Crystal record: Ti5V3Al2N6 (P3m1)

The starting structure is that of Ti4AlN3 (P6_3/mmc), with 3/8 of the Ti replaced by V in one ordered arrangement.

r2SCAN: meta-GGA DFT (our DFT code), gave the structure
PBEsol: plane-wave DFT (our DFT code), relaxed for itself
PET-OMat-S: machine-learned potential, relaxed for itself
HSE06: hybrid DFT (our DFT code), relaxed for itself

Computing times, on virtual CPUs of a shared AMD EPYC server
Method | k-points | One run
r2SCAN (our DFT code) | 12×12×1 | 47 s on 1 CPU
PBEsol (our DFT code) | 12×12×1 | 26 s on 1 CPU
r2SCAN+rVV10 (our DFT code) | 12×12×1 | 26 s on 1 CPU
TASK (VASP) | 12×12×1 | not given
HSE06 (our DFT code) | 11×11×1 | 59 s on 4 CPUs
PET-OMat-S | n/a | under 1 s on 1 CPU
PBEsol+DMFT (w2dynamics) | 14×14×2 | not given
One run is the wall time to compute the 16-atom cell from scratch, at fixed geometry with those k-points, plus any analysis of its bands, orbitals and charges, which differs between methods. DMFT's k-points and times are for primitive cells, which can have fewer atoms, and one run covers its bands and all the iterations of its loop.

HSE06 tends to make a metal's bands too wide and its moments too large, so a GGA is often nearer to measurement. The density of states is a broadened average over interpolated bands, and can be 20% or more from the value at the Fermi level itself.

Trigonal, P3m1 (No. 156), with a = 2.958 Å, c = 22.909 Å
N 1a (0, 0, 0.1087), 1c (2/3, 1/3, 0.6042), 1b (1/3, 2/3, 0.4973), 1a (0, 0, 0.3940), 1c (2/3, 1/3, 0.8927), 1b (1/3, 2/3, 0.0007)
Al 1a (0, 0, 0.7437), 1c (2/3, 1/3, 0.2574)
Ti 1a (0, 0, 0.5525), 1b (1/3, 2/3, 0.1591), 1b (1/3, 2/3, 0.8422), 1a (0, 0, 0.9456), 1c (2/3, 1/3, 0.0558)
V 1c (2/3, 1/3, 0.4430), 1b (1/3, 2/3, 0.6502), 1b (1/3, 2/3, 0.3528)

At 0 K, PBEsol finds no imaginary vibration at the zone centre.

Property | r2SCAN | PBEsol | PET-OMat-S | HSE06
Formation energy (eV/atom) | −1.424 | −1.425 | −1.312 | −1.361
Bulk modulus (GPa) | n/a | 220 | 201 | n/a
Density of states within 0.4 eV of E_F (states/eV per atom) | 0.52 | 0.52 | n/a | 0.34
Shear modulus (GPa) | n/a | 152 | 131 | n/a